Relaxed structures: SrRuO3

A uniaxial stress strained SrRuO3 along [001]. Positive strain is tensile. Indices refer to the conventional cell of the ordered crystal (I4/mcm). The atoms and the rest of the lattice relaxed, so that the only stress is the imposed one.

SrRuO3 (I4/mcm), +1% uniaxial strain along [001], spin-polarized, relaxed in PBE (VASP):
{"group": "I4/mcm", "cell": {"a": 5.546, "c": 8.113}, "sites": [["O", "4a", 0, 0, 0.25], ["O", "8h", 0.2019, 0.2981, 0.5], ["Ru", "4c", 0, 0, 0], ["Sr", "4b", 0, 0.5, 0.25]]}

SrRuO3 (I4/mcm), +2% uniaxial strain along [001], spin-polarized, relaxed in PBE (VASP):
{"group": "I4/mcm", "cell": {"a": 5.529, "c": 8.194}, "sites": [["O", "4a", 0, 0, 0.25], ["O", "8h", 0.2003, 0.2998, 0.5], ["Ru", "4c", 0, 0, 0], ["Sr", "4b", 0, 0.5, 0.25]]}

SrRuO3 (I4/mcm), +3% uniaxial strain along [001], spin-polarized, relaxed in PBE (VASP):
{"group": "I4/mcm", "cell": {"a": 5.513, "c": 8.274}, "sites": [["O", "4a", 0, 0, 0.25], ["O", "8h", 0.1987, 0.3013, 0.5], ["Ru", "4c", 0, 0, 0], ["Sr", "4b", 0, 0.5, 0.25]]}

SrRuO3 (I4/mcm), +3% uniaxial strain along [001], other dimensions held, spin-polarized, relaxed in PBE (VASP):
{"group": "I4/mcm", "cell": {"a": 5.562, "c": 8.274}, "sites": [["O", "4a", 0, 0, 0.25], ["O", "8h", 0.2008, 0.2992, 0.5], ["Ru", "4c", 0, 0, 0], ["Sr", "4b", 0, 0.5, 0.25]]}
